Relaxed structures: TaCo3

In TaCo3, one Ta atom in 8 was replaced by Mg or Sb. All runs used one cell of 32 atoms, in which the atoms and the lattice relaxed.

TaCo3 (Pm-3m), relaxed in N12 (VASP):
{"group": "Pm-3m", "cell": {"a": 3.592}, "sites": [["Co", "3c", 0, 0.5, 0.5], ["Ta", "1a", 0, 0, 0]]}

TaCo3 (Pm-3m), relaxed in HSE03 (our DFT code):
{"group": "Pm-3m", "cell": {"a": 3.59}, "sites": [["Co", "3c", 0, 0.5, 0.5], ["Ta", "1a", 0, 0, 0]]}

Mg substituting for Ta in TaCo3 (Pm-3m), 1 in 8, relaxed in r2SCAN (our DFT code):
{"group": "Pm-3m", "cell": {"a": 7.194}, "sites": [["Co", "12i", 0, 0.2507, 0.2507], ["Co", "12j", 0.2502, 0.2502, 0.5], ["Mg", "1a", 0, 0, 0], ["Ta", "1b", 0.5, 0.5, 0.5], ["Ta", "3c", 0, 0.5, 0.5], ["Ta", "3d", 0, 0, 0.5]]}

Mg substituting for Ta in TaCo3 (Pm-3m), 1 in 8, relaxed in PBEsol (our DFT code):
{"group": "Pm-3m", "cell": {"a": 7.173}, "sites": [["Co", "12i", 0, 0.2507, 0.2507], ["Co", "12j", 0.2502, 0.2502, 0.5], ["Mg", "1a", 0, 0, 0], ["Ta", "1b", 0.5, 0.5, 0.5], ["Ta", "3c", 0, 0.5, 0.5], ["Ta", "3d", 0, 0, 0.5]]}

Mg substituting for Ta in TaCo3 (Pm-3m), 1 in 8, relaxed in N12 (VASP):
{"group": "Pm-3m", "cell": {"a": 7.178}, "sites": [["Co", "12i", 0, 0.251, 0.251], ["Co", "12j", 0.2503, 0.2503, 0.5], ["Mg", "1a", 0, 0, 0], ["Ta", "1b", 0.5, 0.5, 0.5], ["Ta", "3c", 0, 0.5, 0.5], ["Ta", "3d", 0, 0, 0.5]]}

Mg substituting for Ta in TaCo3 (Pm-3m), 1 in 8, relaxed in r2SCAN+SOC (our DFT code):
{"group": "Pm-3m", "cell": {"a": 7.193}, "sites": [["Co", "12i", 0, 0.2507, 0.2507], ["Co", "12j", 0.2502, 0.2502, 0.5], ["Mg", "1a", 0, 0, 0], ["Ta", "1b", 0.5, 0.5, 0.5], ["Ta", "3c", 0, 0.5, 0.5], ["Ta", "3d", 0, 0, 0.5]]}

Mg substituting for Ta in TaCo3 (Pm-3m), 1 in 8, relaxed in HSE06 (our DFT code):
{"group": "Pm-3m", "cell": {"a": 7.17}, "sites": [["Co", "12i", 0, 0.2507, 0.2507], ["Co", "12j", 0.2503, 0.2503, 0.5], ["Mg", "1a", 0, 0, 0], ["Ta", "1b", 0.5, 0.5, 0.5], ["Ta", "3c", 0, 0.5, 0.5], ["Ta", "3d", 0, 0, 0.5]]}

Mg substituting for Ta in TaCo3 (Pm-3m), 1 in 8, relaxed in HSE03 (our DFT code):
{"group": "Pm-3m", "cell": {"a": 7.174}, "sites": [["Co", "12i", 0, 0.2508, 0.2508], ["Co", "12j", 0.2502, 0.2502, 0.5], ["Mg", "1a", 0, 0, 0], ["Ta", "1b", 0.5, 0.5, 0.5], ["Ta", "3c", 0, 0.5, 0.5], ["Ta", "3d", 0, 0, 0.5]]}

Sb substituting for Ta in TaCo3 (Pm-3m), 1 in 8, relaxed in r2SCAN (our DFT code):
{"group": "Pm-3m", "cell": {"a": 7.213}, "sites": [["Co", "12i", 0, 0.2521, 0.2521], ["Co", "12j", 0.25, 0.25, 0.5], ["Sb", "1a", 0, 0, 0], ["Ta", "1b", 0.5, 0.5, 0.5], ["Ta", "3c", 0, 0.5, 0.5], ["Ta", "3d", 0, 0, 0.5]]}

Sb substituting for Ta in TaCo3 (Pm-3m), 1 in 8, relaxed in PBEsol (our DFT code):
{"group": "Pm-3m", "cell": {"a": 7.191}, "sites": [["Co", "12i", 0, 0.2521, 0.2521], ["Co", "12j", 0.25, 0.25, 0.5], ["Sb", "1a", 0, 0, 0], ["Ta", "1b", 0.5, 0.5, 0.5], ["Ta", "3c", 0, 0.5, 0.5], ["Ta", "3d", 0, 0, 0.5]]}

Sb substituting for Ta in TaCo3 (Pm-3m), 1 in 8, relaxed in N12 (VASP):
{"group": "Pm-3m", "cell": {"a": 7.195}, "sites": [["Co", "12i", 0, 0.2517, 0.2517], ["Co", "12j", 0.2499, 0.2499, 0.5], ["Sb", "1a", 0, 0, 0], ["Ta", "1b", 0.5, 0.5, 0.5], ["Ta", "3c", 0, 0.5, 0.5], ["Ta", "3d", 0, 0, 0.5]]}

Sb substituting for Ta in TaCo3 (Pm-3m), 1 in 8, relaxed in r2SCAN+SOC (our DFT code):
{"group": "Pm-3m", "cell": {"a": 7.212}, "sites": [["Co", "12i", 0, 0.2522, 0.2522], ["Co", "12j", 0.25, 0.25, 0.5], ["Sb", "1a", 0, 0, 0], ["Ta", "1b", 0.5, 0.5, 0.5], ["Ta", "3c", 0, 0.5, 0.5], ["Ta", "3d", 0, 0, 0.5]]}

Sb substituting for Ta in TaCo3 (Pm-3m), 1 in 8, relaxed in HSE06 (our DFT code):
{"group": "Pm-3m", "cell": {"a": 7.186}, "sites": [["Co", "12i", 0, 0.2521, 0.2521], ["Co", "12j", 0.25, 0.25, 0.5], ["Sb", "1a", 0, 0, 0], ["Ta", "1b", 0.5, 0.5, 0.5], ["Ta", "3c", 0, 0.5, 0.5], ["Ta", "3d", 0, 0, 0.5]]}

Sb substituting for Ta in TaCo3 (Pm-3m), 1 in 8, relaxed in HSE03 (our DFT code):
{"group": "Pm-3m", "cell": {"a": 7.191}, "sites": [["Co", "12i", 0, 0.2522, 0.2522], ["Co", "12j", 0.25, 0.25, 0.5], ["Sb", "1a", 0, 0, 0], ["Ta", "1b", 0.5, 0.5, 0.5], ["Ta", "3c", 0, 0.5, 0.5], ["Ta", "3d", 0, 0, 0.5]]}
